Relaxed structures: AgPdMn2As2

Films of AgPdMn2As2 with (001) faces were cut to different thicknesses. Each has the bulk's composition, and bare surfaces. The in-plane lattice was held at the bulk's, and all atoms relaxed.

AgPdMn2As2 (P-4m2), spin-polarized, not the ground state, relaxed in PBEsol (GPAW):
{"group": "P-4m2", "cell": {"a": 3.849, "c": 6.496}, "sites": [["Ag", "1c", 0.5, 0.5, 0.5], ["As", "2g", 0, 0.5, 0.7957], ["Mn", "2g", 0, 0.5, 0.1775], ["Pd", "1d", 0, 0, 0.5]]}

The (001) surface of AgPdMn2As2 (P-4m2), 6.5 Å film, spin-polarized, not the ground state, relaxed in PBEsol (GPAW):
6
Lattice="3.8495 0 0 0 3.8495 0 0 0 17.2005" pbc="T T F"
As 1.925 0 6.517
Mn 0 1.925 6.614
Pd 0 0 8.6
Ag 1.925 1.925 8.6
Mn 1.925 0 10.587
As 0 1.925 10.683

The (001) surface of AgPdMn2As2 (P-4m2), 13.0 Å film, spin-polarized, not the ground state, relaxed in PBEsol (GPAW):
12
Lattice="3.8495 0 0 0 3.8495 0 0 0 23.6976" pbc="T T F"
As 1.925 0 6.498
Mn 0 1.925 6.572
Ag 1.925 1.925 8.544
Pd 0 0 8.643
As 0 1.925 10.514
Mn 1.925 0 10.679
Mn 0 1.925 13.019
As 1.925 0 13.183
Pd 0 0 15.055
Ag 1.925 1.925 15.154
Mn 1.925 0 17.125
As 0 1.925 17.2

The (001) surface of AgPdMn2As2 (P-4m2), 19.5 Å film, spin-polarized, not the ground state, relaxed in PBEsol (GPAW):
18
Lattice="3.8495 0 0 0 3.8495 0 0 0 30.1947" pbc="T T F"
As 1.925 0 6.514
Mn 0 1.925 6.579
Pd 0 0 8.64
Ag 1.925 1.925 8.555
As 0 1.925 10.52
Mn 1.925 0 10.681
Mn 0 1.925 13.002
As 1.925 0 13.173
Pd 0 0 15.097
Ag 1.925 1.925 15.097
As 0 1.925 17.022
Mn 1.925 0 17.193
Mn 0 1.925 19.514
As 1.925 0 19.675
Pd 0 0 21.555
Ag 1.925 1.925 21.64
Mn 1.925 0 23.616
As 0 1.925 23.68
